AgIn2AlF6 (Fm-3m)

AgIn2AlF6 was built from AgTl2AlF6 (Fm-3m) by replacing Tl by In.

Structure relaxed by HSE06 in the program VASP. Also run on that structure: MS2 (GPAW). Relaxed separately: r2SCAN (VASP) and the machine-learned potential PET-MAD-S 1.6.

Computing times, on virtual CPUs of a shared Intel Xeon server
Method | k-points | One run
HSE06 (VASP) | 3×3×3 | not given
r2SCAN (VASP) | 5×5×5 | not given
MS2 (GPAW) | 5×5×5 | 2.9 min on 2 CPUs
DD-RSH-CAM (VASP) | 3×3×3 | not given
HSE06+BSE (VASP) | 5×5×5 | not given
PET-MAD-S 1.6 | n/a | under 1 s on 1 CPU
One run is the wall time to compute the 10-atom cell from scratch, at fixed geometry with those k-points, plus any analysis of its bands, orbitals and charges, which differs between methods. One run of DD-RSH-CAM (VASP) leaves out the run for its permittivity. Semilocal runs correct the energies, forces and stresses of HSE06 (VASP) for a coarse k-mesh, and a single run's time leaves them out. The time of a method with +BSE in its name includes its semilocal bands and screening, but not the run whose gap it borrows.

A machine-learned potential finds that this structure, once disturbed, distorts and gains at least 52 meV per atom. The HSE06 k-mesh is coarse, which can put its gap about 0.05 eV off.

The crystal is cubic (Fm-3m). Its primitive cell in extended XYZ format, in Å:
10
Lattice="0 4.2884 4.2884 4.2884 0 4.2884 4.2884 4.2884 0" pbc="T T T"
F 2.468 4.288 4.288
F 6.109 4.288 4.288
F 4.288 2.468 4.288
F 4.288 6.109 4.288
F 4.288 4.288 2.468
F 4.288 4.288 6.109
Al 4.288 4.288 4.288
Ag 0 0 0
In 2.144 2.144 2.144
In 6.433 6.433 6.433

Al has 6 F at 1.82 Å; Ag has 6 F at 2.47 Å.

Property | Method and value
Band gap (eV) | HSE06 gives 3.93, r2SCAN gives 3.21, MS2 gives 2.88
Formation energy (eV/atom) | HSE06 gives −2.388, r2SCAN gives −2.507, PET-MAD-S 1.6 gives −2.510
Volume per atom (Å³) | HSE06 gives 15.77, r2SCAN gives 15.22, PET-MAD-S 1.6 gives 15.17
Harmonic-mean electron mass (m_e) | r2SCAN gives 0.525
Harmonic-mean hole mass (m_e) | r2SCAN gives 1.91
Highest TO phonon at Γ (cm⁻¹) | PET-MAD-S 1.6 gives 564

In HSE06 the gap is direct. HLE16 in the program VASP disagrees on the harmonic-mean hole mass, giving 3.22 m_e. The hybrid DD-RSH-CAM in the program VASP disagrees on the band gap, giving 5.05 eV. Excitons were added by the Bethe-Salpeter equation (HSE06+BSE, in VASP), on PBEsol bands moved rigidly to the gap of HSE06. In tests, such excitons' binding energies lay up to 35% above those of published calculations. The ions are held still. In a polar crystal their screening weakens the real binding, at times severalfold if it is well under 1 eV. In HSE06+BSE, the lowest direct exciton's binding energy is 1.54 eV. The binding energy counts from the smallest direct gap, and that exciton is dark or weak.

At 0 K, PBEsol in the program VASP finds it unstable against strain.